Crystal record: Ge2SnSi3C6 (P1)

Ge2SnSi3C6 was derived from GeSi2C3 (Cm; itself made from C by substitution) by replacing 25% of the Si by Sn in an ordered pattern.

How was it computed?
Our DFT code relaxed the cell in r2SCAN, with our DFT code's soft PAW datasets, plane waves to 500 eV, Gaussian smearing of 0.1 eV. That geometry also served for the hybrid HSE06 (our DFT code). A copy was also relaxed with PBEsol (our DFT code).

Computing times, on virtual CPUs of a shared AMD EPYC server
Method | k-points | One run
r2SCAN (our DFT code) | 7×7×6 | 3.7 min on 1 CPU
r2SCAN (VASP) | 7×7×6 | not given
PBEsol (our DFT code) | 7×7×6 | 2.6 min on 1 CPU
HSE06 (our DFT code) | 7×7×6 | 2.8 min on 6 CPUs
One run is the wall time to compute the 12-atom cell from scratch, at fixed geometry with those k-points, plus any analysis of its bands, orbitals and charges, which differs between methods.

The formation energy's elemental references include diamond-cubic C.

Where are the atoms?
The crystal is triclinic (P1). Its primitive cell in POSCAR format:
Ge2SnSi3C6
1.0
5.364 1.6034 -0.0757
3.3564 -1.611 4.1877
2.0116 -3.2125 -4.2601
C Sn Si Ge
6 1 3 2
Direct
0.9729 0.9786 0.9612
0.4462 0.5206 0.499
0.1966 0.205 0.4932
0.6527 0.7025 0.978
0.7264 0.9279 0.8961
0.2404 0.4352 0.4066
0.8799 0.1493 0.3638
0.365 0.6557 0.8561
0.3657 0.3067 0.0366
0.8694 0.7817 0.536
0.0152 0.2938 0.863
0.5197 0.7928 0.3604

What does the calculation predict?
Property | r2SCAN | HSE06 | PBEsol
Band gap (eV) | 0.53 | 1.00 | 0.13
Formation energy (eV/atom) | 0.503 | n/a | 0.495
Volume per atom (Å³) | 12.17 | n/a | 12.07
Harmonic-mean electron mass (m_e) | 0.344 | 0.334 | n/a
Harmonic-mean hole mass (m_e) | 0.37 | 0.37 | n/a

In r2SCAN the gap is indirect; the valence edge is mainly C p.

What is known of its stability?
In r2SCAN it is unstable against its elements.